Relaxed structures: TaNbS5

Hydrostatic pressure was applied to TaNbS5. The atoms and the lattice relaxed at each pressure.

TaNbS5 (I4mm), at 1 GPa, relaxed in PBEsol (VASP):
{"group": "I4mm", "cell": {"a": 6.427, "c": 11.172}, "sites": [["Nb", "2a", 0, 0, 0.2029], ["S", "2a", 0, 0, 0.0006], ["S", "8c", 0.2492, 0.2492, 0.7493], ["Ta", "2a", 0, 0, 0.7992]]}

TaNbS5 (I4mm), at 2 GPa, relaxed in PBEsol (VASP):
{"group": "I4mm", "cell": {"a": 6.426, "c": 10.969}, "sites": [["Nb", "2a", 0, 0, 0.2054], ["S", "2a", 0, 0, 0.0007], ["S", "8c", 0.2493, 0.2493, 0.7492], ["Ta", "2a", 0, 0, 0.7969]]}

TaNbS5 (I4mm), at 3 GPa, relaxed in PBEsol (VASP):
{"group": "I4mm", "cell": {"a": 6.432, "c": 10.725}, "sites": [["Nb", "2a", 0, 0, 0.2087], ["S", "2a", 0, 0, 0.0009], ["S", "8c", 0.2493, 0.2493, 0.7492], ["Ta", "2a", 0, 0, 0.7936]]}
